Relaxed structures: TaW2

A uniaxial stress strained TaW2 along [100]. Positive strain is tensile. The atoms and the rest of the lattice relaxed, so that the only stress is the imposed one.

TaW2 (Fmmm), -2% uniaxial strain along [100], relaxed in PBEsol (VASP):
{"group": "Fmmm", "cell": {"a": 3.121, "b": 4.565, "c": 13.577}, "sites": [["Ta", "4a", 0, 0, 0], ["W", "8i", 0, 0, 0.331]]}

TaW2 (Fmmm), -1% uniaxial strain along [100], relaxed in PBEsol (VASP):
{"group": "Fmmm", "cell": {"a": 3.153, "b": 4.549, "c": 13.538}, "sites": [["Ta", "4a", 0, 0, 0], ["W", "8i", 0, 0, 0.3311]]}

TaW2 (Fmmm), +1% uniaxial strain along [100], relaxed in PBEsol (VASP):
{"group": "Fmmm", "cell": {"a": 3.216, "b": 4.518, "c": 13.468}, "sites": [["Ta", "4a", 0, 0, 0], ["W", "8i", 0, 0, 0.3311]]}

TaW2 (Fmmm), +2% uniaxial strain along [100], relaxed in PBEsol (VASP):
{"group": "Fmmm", "cell": {"a": 3.248, "b": 4.505, "c": 13.431}, "sites": [["Ta", "4a", 0, 0, 0], ["W", "8i", 0, 0, 0.3311]]}

TaW2 (Fmmm), +2% uniaxial strain along [100], other dimensions held, relaxed in PBEsol (VASP):
{"group": "Fmmm", "cell": {"a": 3.248, "b": 4.533, "c": 13.503}, "sites": [["Ta", "4a", 0, 0, 0], ["W", "8i", 0, 0, 0.331]]}
